Zr3TiSb4 (P-6m2)

This crystal was modelled from Zr3TiAs4 (P3m1) by replacing As by Sb, then rearranging the Ti and Zr atoms into a pattern of space group P-6m2.

We optimised the atoms and lattice with plane-wave r2SCAN in our DFT code, keeping the symmetry. We then ran the hybrid HSE06 (our DFT code) on the result. For comparison we relaxed it with PBEsol (our DFT code) and the machine-learned potential MACE-MPA-0.

Computing times, on virtual CPUs of a shared AMD EPYC server
Method | k-points | One run
r2SCAN (our DFT code) | 9×9×1 | 84 s on 1 CPU
r2SCAN (VASP) | 9×9×1 | not given
PBEsol (our DFT code) | 9×9×1 | 66 s on 1 CPU
r2SCAN+SOC (our DFT code) | 9×9×1 | 97 s on 4 CPUs
mBEEF (VASP) | 9×9×1 | not given
HSE06 (our DFT code) | 9×9×1 | 1.8 min on 8 CPUs
MACE-MPA-0 | n/a | under 1 s on 1 CPU
One run is the wall time to compute the 16-atom cell from scratch, at fixed geometry with those k-points, plus any analysis of its bands, orbitals and charges, which differs between methods.

HSE06 tends to make a metal's bands too wide and its moments too large, so a GGA is often nearer to measurement. The density of states is a broadened average over interpolated bands, and can be 20% or more from the value at the Fermi level itself. The k-mesh alone can make changes of about 3% in the density of states, so its trend here is hardly resolved.

Hexagonal, P-6m2 (No. 187), with a = 4.082 Å, c = 26.776 Å
Ti 2g (0, 0, 0.3179)
Zr 2g (0, 0, 0.1892), 2i (2/3, 1/3, 0.0677), 2i (2/3, 1/3, 0.4325)
Sb 2i (2/3, 1/3, 0.2569), 1a (0, 0, 0), 1b (0, 0, 1/2), 2h (1/3, 2/3, 0.1284), 2h (1/3, 2/3, 0.3705)

At 0 K, PBEsol finds no imaginary vibration at the zone centre, though MACE-MPA-0 finds a vibration that is very soft or unstable.

Property | r2SCAN | HSE06 | PBEsol | MACE-MPA-0
Formation energy (eV/atom) | −0.723 | n/a | −0.650 | −0.602
Volume per atom (Å³) | 24.15 | n/a | 23.33 | 23.83
Bulk modulus (GPa) | n/a | n/a | n/a | 93
Density of states within 0.4 eV of E_F (states/eV per atom) | 0.56 | 0.43 | 0.54 | n/a

It has no band gap in r2SCAN, and the states at the Fermi level are mainly Zr d and Ti d. It has none in HSE06 either.